Sr2LiSi (Amm2)

This crystal was derived from Sr2CuSi (Amm2) by replacing Cu by Li.

Method
We optimised the atoms and lattice with plane-wave r2SCAN in our DFT code, keeping the symmetry. For comparison we relaxed it with PBEsol (our DFT code).

Computing times, on virtual CPUs of a shared AMD EPYC server
Method | k-points | One run
r2SCAN (our DFT code) | 8×8×8 | 73 s on 1 CPU
PBEsol (our DFT code) | 8×8×8 | 38 s on 1 CPU
LAK (VASP) | 8×8×8 | not given
HSE06 (our DFT code) | 7×7×7 | 50 s on 4 CPUs
One run is the wall time to compute the 4-atom cell from scratch, at fixed geometry with those k-points, plus any analysis of its bands, orbitals and charges, which differs between methods.

The plasma energy is the unscreened one, from the bands' slopes on the Fermi surface, which was sampled on a fine grid of its own, and not on the k-mesh. It is not the plasmon's energy, which is shifted by transitions between bands. Among metals that have been measured, Drude fits to optical data mostly come within 10% of such values for simple and noble metals. They are up to about 40% lower for transition metals and their compounds, and lower still for strongly correlated ones. The mean over directions is a root mean square. The resistivity is only the part that phonons cause in a perfect, ordered crystal, by the Boltzmann equation with harmonic phonons and no thermal expansion. In tests, half of 74 compounds measured 1.1 to 2 times r2SCAN's value, or 1.2 to 2.1 times PBEsol's, in part from their defects. A quarter measured more, carbides often several times as much, and a few about a third less than was computed. With a mean free path under about 3 nm a real metal's resistivity begins to saturate. That is left out, and may be why PBEsol puts titanium's and vanadium's about 25% high. Vanadium's is 60% high in r2SCAN, which makes its coupling too strong. The mean over directions is the inverse of the mean conductivity, and is near a polycrystal's value.

Properties
Formation energy (eV/atom): r2SCAN gives −0.239, PBEsol gives −0.206
Volume per atom (Å³): r2SCAN gives 31.67, PBEsol gives 30.36
Resistivity from phonons at 300 K (mean over directions), in μΩ cm: r2SCAN gives 101.5, PBEsol gives 89.6
Drude plasma energy (mean over directions), in eV: r2SCAN gives 2.46, PBEsol gives 2.40

It has no band gap in r2SCAN. It has none in HSE06 either.

Stability
At 0 K, r2SCAN finds no imaginary vibration in a supercell of 108 atoms.

Structure
The crystal is orthorhombic (Amm2). Its primitive cell in extended XYZ format, in Å:
4
Lattice="4.7205 0 0 0 2.4187 5.5472 0 -2.4187 5.5472" pbc="T T T"
Si 2.36 0 4.533
Li 0 0 3.506
Sr 0 0 11.006
Sr 2.36 0 7.864